Relaxed structures: Ga3AlN4

Biaxial strain was applied to Ga3AlN4 in the (0001) plane. Positive strain is tensile. The atoms and the rest of the lattice relaxed, so that the only stress is the imposed one.

Ga3AlN4 (P3m1), +1% biaxial strain in the (0001) plane, relaxed in PBEsol:
{"group": "P3m1", "cell": {"a": 3.196, "c": 10.231}, "sites": [["Al", "1a", 0, 0, 0.7482], ["Ga", "1a", 0, 0, 0.2487], ["Ga", "1c", "2/3", "1/3", 0.5018], ["Ga", "1c", "2/3", "1/3", 0.9961], ["N", "1a", 0, 0, 0.4402], ["N", "1a", 0, 0, 0.9338], ["N", "1c", "2/3", "1/3", 0.1875], ["N", "1c", "2/3", "1/3", 0.6936]]}

Ga3AlN4 (P3m1), +2% biaxial strain in the (0001) plane, relaxed in PBEsol:
{"group": "P3m1", "cell": {"a": 3.228, "c": 10.18}, "sites": [["Al", "1a", 0, 0, 0.7477], ["Ga", "1a", 0, 0, 0.2481], ["Ga", "1c", "2/3", "1/3", 0.5012], ["Ga", "1c", "2/3", "1/3", 0.9954], ["N", "1a", 0, 0, 0.4408], ["N", "1a", 0, 0, 0.9344], ["N", "1c", "2/3", "1/3", 0.1881], ["N", "1c", "2/3", "1/3", 0.6942]]}

Ga3AlN4 (P3m1), +3% biaxial strain in the (0001) plane, relaxed in PBEsol:
{"group": "P3m1", "cell": {"a": 3.26, "c": 10.127}, "sites": [["Al", "1a", 0, 0, 0.7472], ["Ga", "1a", 0, 0, 0.2475], ["Ga", "1c", "2/3", "1/3", 0.5006], ["Ga", "1c", "2/3", "1/3", 0.9948], ["N", "1a", 0, 0, 0.4415], ["N", "1a", 0, 0, 0.935], ["N", "1c", "2/3", "1/3", 0.1887], ["N", "1c", "2/3", "1/3", 0.6947]]}

Ga3AlN4 (P3m1), +3% biaxial strain in the (0001) plane, other dimensions held, relaxed in PBEsol:
{"group": "P3m1", "cell": {"a": 3.26, "c": 10.283}, "sites": [["Al", "1a", 0, 0, 0.7479], ["Ga", "1a", 0, 0, 0.2482], ["Ga", "1c", "2/3", "1/3", 0.5013], ["Ga", "1c", "2/3", "1/3", 0.9956], ["N", "1a", 0, 0, 0.4407], ["N", "1a", 0, 0, 0.9343], ["N", "1c", "2/3", "1/3", 0.188], ["N", "1c", "2/3", "1/3", 0.694]]}
